Crystal record: Na2Ca2SbAs (Pmm2)

Na2Ca2SbAs was built from Li2Ba2PAs (Pmm2; itself made from LiBaAs by substitution) by replacing Ba by Ca, then replacing P by Sb, then replacing Li by Na.

Method
The geometry is from PBE (GPAW, 550 eV cutoff) under symmetry constraints. Values from the machine-learned potential MACE-MPA-0 and revTPSS (VASP) follow a separate relaxation.

Computing times, on virtual CPUs of a shared server
Method | k-points | One run
PBE (GPAW) | 9×9×5 | 4.1 min on 4 CPUs
revTPSS (VASP) | 9×9×5 | not given
HSE06 (VASP) | 5×5×3 | not given
MACE-MPA-0 | n/a | under 1 s on 1 CPU
One run is the wall time to compute the 6-atom cell from scratch, at fixed geometry with those k-points, plus any analysis of its bands, orbitals and charges, which differs between methods.

A machine-learned potential finds that this structure, once disturbed, distorts and gains at least 243 meV per atom.

Structure
The crystal is orthorhombic (Pmm2). Its primitive cell in JSON:
{"lattice_angstrom": [[4.2349, 0.0, 0.0], [0.0, 0.0, -5.0066], [0.0, 8.1586, 0.0]], "species": ["Na", "Na", "Sb", "As", "Ca", "Ca"], "fractional": [[0.5, 0.5, 0.3474], [0.5, 0.0, 0.8226], [0.5, 0.0, 0.1746], [0.5, 0.5, 0.6832], [0.0, 0.5, 0.9756], [0.0, 0.0, 0.4967]]}

Stability
At 0 K, MACE-MPA-0 finds it unstable, with imaginary vibration at the zone centre (down to 44i cm⁻¹).

Properties
Property | Method and value
Formation energy (eV/atom) | PBE gives −0.524, MACE-MPA-0 gives −0.558
Volume per atom (Å³) | PBE gives 28.83, MACE-MPA-0 gives 27.32, revTPSS gives 28.18

It has no band gap in PBE.